Computed properties of TaCuAgAl (F-43m)

This crystal was built from TaRuAgAl (F-43m; itself made from TaRu2Al by substitution) by replacing Ru by Cu.

How was it computed?
r2SCAN: meta-GGA DFT (VASP), gave the structure
PBEsol: plane-wave DFT (Quantum ESPRESSO), relaxed for itself
MACE-MPA-0: machine-learned potential, relaxed for itself

Computing times, on virtual CPUs of a shared Intel Xeon server
Method | k-points | One run
r2SCAN (VASP) | 11×11×11 | not given
r2SCAN (GPAW) | 11×11×11 | 97 s on 4 CPUs
PBEsol (Quantum ESPRESSO) | 11×11×11 | not given
SCAN (VASP) | 11×11×11 | not given
MACE-MPA-0 | n/a | under 1 s on 1 CPU
One run is the wall time to compute the 4-atom cell from scratch, at fixed geometry with those k-points, plus any analysis of its bands, orbitals and charges, which differs between methods.

A machine-learned potential finds that this structure, once disturbed, distorts and gains at least 44 meV per atom. The density of states is a broadened average over interpolated bands, and can be 20% or more from the value at the Fermi level itself.

Where are the atoms?
The crystal is cubic (F-43m). Its primitive cell in POSCAR format:
TaCuAgAl
1.0
0 3.139 3.139
3.139 0 3.139
3.139 3.139 0
Al Cu Ag Ta
1 1 1 1
Direct
0.5 0.5 0.5
0.75 0.75 0.75
0.25 0.25 0.25
0 0 0

What is known of its stability?
At 0 K, MACE-MPA-0 finds it unstable, with imaginary vibration in a supercell of 32 atoms (down to 39i cm⁻¹). In r2SCAN it is unstable against its elements.

What does the calculation predict?
Formation energy (eV/atom): r2SCAN gives 0.236, PBEsol gives 0.191, MACE-MPA-0 gives 0.163
Volume per atom (Å³): r2SCAN gives 15.46, PBEsol gives 15.22, MACE-MPA-0 gives 15.44
Bulk modulus (GPa): MACE-MPA-0 gives 152
Density of states at E_F (states/eV per atom): r2SCAN gives 0.62, PBEsol gives 0.69

It has no band gap in r2SCAN, and the states at the Fermi level are mainly Ta d. With 14×14×14 k-points in place of 11×11×11, r2SCAN gives a density of states at E_F of 0.57 states/eV per atom.